Crystal record: VSn3S2Se6 (P2/m)

VSn3S2Se6 was built from TaSn3S2Se6 (P2/m; itself made from SnSe2 by substitution) by replacing Ta by V.

Method
The geometry is from rev-vdW-DF2 (VASP, 500 eV cutoff) under symmetry constraints. Values from r2SCAN+rVV10 (VASP) follow a separate relaxation.

Computing times, on virtual CPUs of a shared Intel Xeon server
Method | k-points | One run
rev-vdW-DF2 (VASP) | 6×9×3 | not given
r2SCAN+rVV10 (VASP) | 6×9×3 | not given
rMGGAC (VASP) | 6×9×3 | not given
PBEsol+DMFT (w2dynamics) | 10×6×4 | 18 min on 8 CPUs
One run is the wall time to compute the 12-atom cell from scratch, at fixed geometry with those k-points, plus any analysis of its bands, orbitals and charges, which differs between methods. DMFT's k-points and times are for primitive cells, which can have fewer atoms, and one run covers its bands and all the iterations of its loop.

The formation energy's elemental references include the S8 molecule. The density of states is a broadened average over interpolated bands, and can be 20% or more from the value at the Fermi level itself. The spins were started parallel, and another order may lie lower. A review of the runs doubts the density of states and spin moment per atom from rMGGAC (VASP), as the run may have ended in a false, metastable or unconverged electronic or spin state.

Structure
The crystal is monoclinic (P2/m). Its primitive cell in extended XYZ format, in Å:
12
Lattice="5.8587 0 0.0087 0 3.7011 0 0.0198 0 13.2449" pbc="T T T"
S 1.499 1.851 11.051
S 4.379 1.851 2.202
Se 4.26 0 12.138
Se 1.619 0 1.116
Se 4.391 0 5.634
Se 1.52 1.851 4.65
Se 4.359 1.851 8.603
Se 1.487 0 7.619
Sn 0.066 0 9.935
Sn 0 1.851 0
Sn 5.812 0 3.319
V 0.01 1.851 6.622

Properties
Property | Method and value
Formation energy (eV/atom) | rev-vdW-DF2 gives −0.424, r2SCAN+rVV10 gives −0.529
Spin moment per atom (μB) | rev-vdW-DF2 gives 0.08, r2SCAN+rVV10 gives 0.09
Volume per atom (Å³) | rev-vdW-DF2 gives 23.93, r2SCAN+rVV10 gives 24.11
Density of states within 0.4 eV of E_F (states/eV per atom) | rev-vdW-DF2 gives 0.39, r2SCAN+rVV10 gives 0.27

It has no band gap in rev-vdW-DF2, and the states at the Fermi level are mainly V d and Se p. Dynamical mean-field theory (PBEsol+DMFT in w2dynamics; U = 4.9 eV and J = 0.64 eV on V d; a static U of 3 eV on S p and 3 eV on Se p) describes the paramagnet at 600 K. Such results depend on U and J, and some true Mott insulators stay metals. The paramagnet is a metal whose quasiparticles are damped, so its mass enhancement is rough. It has a mass enhancement of 2.0 and unscreened d moments of up to 1.2 μB.